Relaxed structures: Ge3Si3N8

In Ge3Si3N8, every Ge atom was replaced by Ti, Zr, Hf or Pb. Each began in the structure of Ge3Si3N8, and the atoms and the lattice relaxed within its symmetry.

Ti3Si3N8 (Pm), relaxed in PBEsol (VASP):
{"group": "Pm", "cell": {"a": 7.606, "b": 3.044, "c": 7.842, "beta": 114.4}, "sites": [["N", "1a", 0.2907, 0, 0.9967], ["N", "1a", 0.64, 0, 0.3012], ["N", "1a", 0.6862, 0, 0.7071], ["N", "1a", 0.9955, 0, 0.3303], ["N", "1b", 0.327, 0.5, 0.3114], ["N", "1b", 0.3654, 0.5, 0.6865], ["N", "1b", 0.7135, 0.5, 0.0232], ["N", "1b", 0.9908, 0.5, 0.6385], ["Si", "1a", 0.3938, 0, 0.2399], ["Si", "1a", 0.7582, 0, 0.1545], ["Si", "1b", 0.6148, 0.5, 0.775], ["Ti", "1a", 0.8314, 0, 0.5545], ["Ti", "1b", 0.155, 0.5, 0.4364], ["Ti", "1b", 0.2376, 0.5, 0.8447]]}

Pb3Si3N8 (Pm), held on the lattice of Ge3Si3N8, relaxed in PBEsol (VASP):
{"group": "Pm", "cell": {"a": 7.813, "b": 2.993, "c": 7.85, "beta": 119.66}, "sites": [["N", "1a", 0.0351, 0, 0.2211], ["N", "1a", 0.2067, 0, 0.9736], ["N", "1a", 0.2849, 0, 0.6402], ["N", "1a", 0.7593, 0, 0.7077], ["N", "1b", 0.0083, 0.5, 0.6499], ["N", "1b", 0.3794, 0.5, 0.4145], ["N", "1b", 0.6098, 0.5, 0.0168], ["N", "1b", 0.6768, 0.5, 0.3629], ["Pb", "1a", 0.5848, 0, 0.8315], ["Pb", "1b", 0.394, 0.5, 0.1392], ["Pb", "1b", 0.8904, 0.5, 0.2859], ["Si", "1a", 0.1337, 0, 0.7333], ["Si", "1a", 0.271, 0, 0.4195], ["Si", "1b", 0.7658, 0.5, 0.604]]}
